Computed properties of Ge2Bi2SeSTe3 (Cm)

This crystal was modelled from Ge2Sb2Se2Te3 (Cm; itself made from Ge2Sb2Te5 by substitution) by replacing Sb by Bi, then replacing 50% of the Se by S in an ordered pattern.

VASP relaxed the cell in PBEsol, with PBE PAW potentials (S, Ge_d, Se, Te, Bi_d), a 500 eV cutoff, Gaussian smearing of 0.02 eV. That geometry also served for the hybrid HSE06@PBE (GPAW) and GLLB-SC (GPAW). A copy was also relaxed with the machine-learned potential SevenNet-0.

Computing times, on virtual CPUs of a shared server
Method | k-points | One run
PBEsol (VASP) | 5×5×4 | not given
GLLB-SC (GPAW) | 5×5×4 | 6.4 min on 2 CPUs
HSE06@PBE (GPAW) | 3×3×2 | 4.4 min on 2 CPUs
SevenNet-0 | n/a | under 1 s on 1 CPU
One run is the wall time to compute the 9-atom cell from scratch, at fixed geometry with those k-points, plus any analysis of its bands, orbitals and charges, which differs between methods.

A machine-learned potential finds that this structure, once disturbed, distorts and gains at least 26 meV per atom. Spin-orbit coupling is left out of the properties listed below, though the crystal holds Bi and Te. The formation energy's elemental references include the S8 molecule. A review of the runs doubts the band gap, as the k-points may have missed a band edge, or a crossing of bands.

Band gap (eV): PBEsol gives 0.16, HSE06@PBE gives 0.39, GLLB-SC gives 0.52
Formation energy (eV/atom): PBEsol gives −0.147, SevenNet-0 gives −0.196
Volume per atom (Å³): PBEsol gives 28.94, SevenNet-0 gives 31.23

At 0 K, SevenNet-0 finds it unstable, with imaginary vibration at the zone centre (down to 138i cm⁻¹).

The crystal is monoclinic (Cm). Its primitive cell in POSCAR format:
Ge2Bi2SeSTe3
1.0
-1.2073 2.7052 6.6835
1.2095 -2.7042 6.6835
6.0036 2.6822 -6.6691
Ge S Se Bi Te
2 1 1 2 3
Direct
0.4975 0.4975 0.0165
0.2668 0.2668 0.1824
0.0275 0.0275 0.0206
0.5927 0.5927 0.3759
0.1021 0.1021 0.4041
0.8907 0.8907 0.5952
0.4201 0.4201 0.6101
0.2133 0.2133 0.8139
0.7892 0.7892 0.1813